Computed properties of NiPd2Zn (Fm-3m)

This crystal was modelled from NiAu2Zn (Fm-3m) by replacing Au by Pd.

r2SCAN: meta-GGA DFT (our DFT code), gave the structure
HSE06: hybrid DFT (our DFT code), relaxed for itself

Computing times, on virtual CPUs of a shared AMD EPYC server
Method | k-points | One run
r2SCAN (our DFT code) | 11×11×11 | 38 s on 1 CPU
r2SCAN (VASP) | 11×11×11 | not given
r2SCAN+SOC (VASP) | 11×11×11 | not given
mBEEF (VASP) | 11×11×11 | not given
LAK (VASP) | 11×11×11 | not given
HSE06 (our DFT code) | 9×9×9 | 56 s on 8 CPUs
HISS (our DFT code) | 9×9×9 | 58 s on 8 CPUs
PBEsol+DMFT (w2dynamics) | 18×18×18 | not given
One run is the wall time to compute the 4-atom cell from scratch, at fixed geometry with those k-points, plus any analysis of its bands, orbitals and charges, which differs between methods. DMFT's k-points and times are for primitive cells, which can have fewer atoms, and one run covers its bands and all the iterations of its loop.

r2SCAN tends to overstate a metal's moments. The plasma energy is the unscreened one, from the bands' slopes on the Fermi surface, which was sampled on a fine grid of its own, and not on the k-mesh. It is not the plasmon's energy, which is shifted by transitions between bands. Among metals that have been measured, Drude fits to optical data mostly come within 10% of such values for simple and noble metals. They are up to about 40% lower for transition metals and their compounds, and lower still for strongly correlated ones. HSE06 tends to make a metal's bands too wide and its moments too large, so a GGA is often nearer to measurement. Bulk NiPd2Zn was computed with parallel spins. At its relaxed geometry under PBEsol, one antiparallel start ends within 15 meV per magnetic atom, so the true order is left open. That test may not hold for r2SCAN, which finds much larger moments.

data_NiPd2Zn
_symmetry_space_group_name_H-M 'Fm-3m'
_symmetry_Int_Tables_number 225
_cell_length_a 5.982
_cell_length_b 5.982
_cell_length_c 5.982
_cell_angle_alpha 90
_cell_angle_beta 90
_cell_angle_gamma 90
loop_
_atom_site_label
_atom_site_fract_x
_atom_site_fract_y
_atom_site_fract_z
Ni1 0 0 0
Zn1 0 0 0.5
Pd1 0.25 0.25 0.25

Method | Formation energy (eV/atom) | Spin moment per atom (μB) | Volume per atom (Å³) | Drude plasma energy (mean over directions), in eV
r2SCAN | −0.282 | 0.22 | 13.38 | 4.73
HSE06 | −0.402 | 0.26 | 13.61 | n/a

It has no band gap in r2SCAN, and the states at the Fermi level are mainly Ni d and Pd d. It has none in HSE06 or HISS either. Dynamical mean-field theory (PBEsol+DMFT in w2dynamics; U = 8.5 eV and J = 0.93 eV on Ni d) describes the paramagnet at 600 K. Such results depend on U and J. The paramagnet is a metal whose quasiparticles are damped, so its mass enhancement is rough. It has a mass enhancement of 8.2 and unscreened d moments of up to 0.8 μB.

At 0 K, PBEsol in our DFT code finds no imaginary vibration at the zone centre, though HSE06 finds it unstable against strain.